Trigonal Sc2InSb from first principles

Sc2InSb was derived from Sc2SnAs (R-3m) by replacing As by Sb, then replacing Sn by In.

How was it computed?
The geometry is from r2SCAN (our DFT code, 500 eV cutoff) under symmetry constraints. Values from the hybrid HSE06 (our DFT code) and PBEsol (our DFT code) follow a separate relaxation.

Computing times, on virtual CPUs of a shared AMD EPYC server
Method | k-points | One run
r2SCAN (our DFT code) | 11×11×11 | 47 s on 1 CPU
PBEsol (our DFT code) | 11×11×11 | 31 s on 1 CPU
r2SCAN+rVV10 (our DFT code) | 11×11×11 | 28 s on 1 CPU
OFR2 (VASP) | 11×11×11 | not given
HSE06 (our DFT code) | 9×9×9 | 27 s on 8 CPUs
One run is the wall time to compute the 4-atom cell from scratch, at fixed geometry with those k-points, plus any analysis of its bands, orbitals and charges, which differs between methods.

A machine-learned potential finds that this structure, once disturbed, distorts and gains at least 80 meV per atom. HSE06 tends to make a metal's bands too wide and its moments too large, so a GGA is often nearer to measurement. The density of states is a broadened average over interpolated bands, and can be 20% or more from the value at the Fermi level itself.

Where are the atoms?
The crystal is trigonal (R-3m). Its primitive cell in fractional coordinates:
a, b, c = 3.915, 3.915, 8.052 Å; α, β, γ = 104.07°, 90°, 60°
Sc 0.2429 0.5142 0.2713
Sc 0.7571 0.4858 0.7287
Sb 0.5 0 0.5
In 0 0 0

What is known of its stability?
At 0 K, r2SCAN finds no imaginary vibration at the zone centre, though the machine-learned potential MACE-MPA-0 finds it unstable, with imaginary vibration in a supercell of 16 atoms (down to 32i cm⁻¹).

What does the calculation predict?
Formation energy (eV/atom): r2SCAN gives −0.659, HSE06 gives −0.654, PBEsol gives −0.560
Volume per atom (Å³): r2SCAN gives 25.65, HSE06 gives 25.60, PBEsol gives 24.67
Bulk modulus (GPa): HSE06 gives 61, PBEsol gives 62
Density of states at E_F (states/eV per atom): r2SCAN gives 0.42, HSE06 gives 0.35, PBEsol gives 0.49
Shear modulus (GPa): HSE06 gives 29, PBEsol gives 24
Debye temperature from elasticity (K): HSE06 gives 264, PBEsol gives 238

It has no band gap in r2SCAN, and the states at the Fermi level are mainly Sc d and In p. It has none in HSE06 either.